Relaxed structures: In4AlPAs4

In In4AlPAs4, every Al atom was replaced by B or Ga. Each began in the structure of In4AlPAs4, and the atoms and the lattice relaxed within its symmetry.

In4AlPAs4 (Imm2), relaxed in vdW-DF2 (VASP):
{"group": "Imm2", "cell": {"a": 4.372, "b": 22.037, "c": 6.199}, "sites": [["Al", "2a", 0, 0, 0.9906], ["As", "4d", 0, 0.0915, 0.2389], ["As", "4d", 0, 0.3018, 0.2413], ["In", "4d", 0, 0.1972, 0.0022], ["In", "4d", 0, 0.4074, 0.0051], ["P", "2b", 0, 0.5, 0.2845]]}

In4BPAs4 (Imm2), unstable to distortion according to a learned potential, relaxed in r2SCAN (VASP):
{"group": "Imm2", "cell": {"a": 4.07, "b": 20.711, "c": 5.812}, "sites": [["As", "4d", 0, 0.0816, 0.7749], ["As", "4d", 0, 0.3015, 0.7784], ["B", "2a", 0, 0, 0.9844], ["In", "4d", 0, 0.1919, 0.0044], ["In", "4d", 0, 0.4133, 0.9894], ["P", "2b", 0, 0.5, 0.6716]]}

In4BPAs4 (Imm2), unstable to distortion according to a learned potential, relaxed in PBEsol (VASP):
{"group": "Imm2", "cell": {"a": 4.036, "b": 20.651, "c": 5.792}, "sites": [["As", "4d", 0, 0.081, 0.2244], ["As", "4d", 0, 0.3017, 0.2199], ["B", "2a", 0, 0, 0.0108], ["In", "4d", 0, 0.1915, 0.9973], ["In", "4d", 0, 0.4141, 0.0119], ["P", "2b", 0, 0.5, 0.3323]]}

In4BPAs4 (Imm2), unstable to distortion according to a learned potential, relaxed in vdW-DF2 (VASP):
{"group": "Imm2", "cell": {"a": 4.26, "b": 21.545, "c": 6.026}, "sites": [["As", "4d", 0, 0.0809, 0.2247], ["As", "4d", 0, 0.3015, 0.2203], ["B", "2a", 0, 0, 0.0232], ["In", "4d", 0, 0.1916, 0.9913], ["In", "4d", 0, 0.4141, 0.0115], ["P", "2b", 0, 0.5, 0.3312]]}

In4GaPAs4 (Imm2), relaxed in r2SCAN (VASP):
{"group": "Imm2", "cell": {"a": 4.22, "b": 21.207, "c": 5.973}, "sites": [["As", "4d", 0, 0.0928, 0.759], ["As", "4d", 0, 0.3016, 0.7583], ["Ga", "2a", 0, 0, 0.0071], ["In", "4d", 0, 0.1975, 0.9986], ["In", "4d", 0, 0.4066, 0.9952], ["P", "2b", 0, 0.5, 0.7207]]}

In4GaPAs4 (Imm2), relaxed in PBEsol (VASP):
{"group": "Imm2", "cell": {"a": 4.206, "b": 21.135, "c": 5.953}, "sites": [["As", "4d", 0, 0.0927, 0.759], ["As", "4d", 0, 0.3017, 0.7583], ["Ga", "2a", 0, 0, 0.0086], ["In", "4d", 0, 0.1976, 0.998], ["In", "4d", 0, 0.4068, 0.9952], ["P", "2b", 0, 0.5, 0.7206]]}

In4GaPAs4 (Imm2), relaxed in vdW-DF2 (VASP):
{"group": "Imm2", "cell": {"a": 4.402, "b": 22.101, "c": 6.219}, "sites": [["As", "4d", 0, 0.0929, 0.7584], ["As", "4d", 0, 0.3017, 0.7576], ["Ga", "2a", 0, 0, 0.0076], ["In", "4d", 0, 0.1977, 0.9989], ["In", "4d", 0, 0.4069, 0.995], ["P", "2b", 0, 0.5, 0.7226]]}
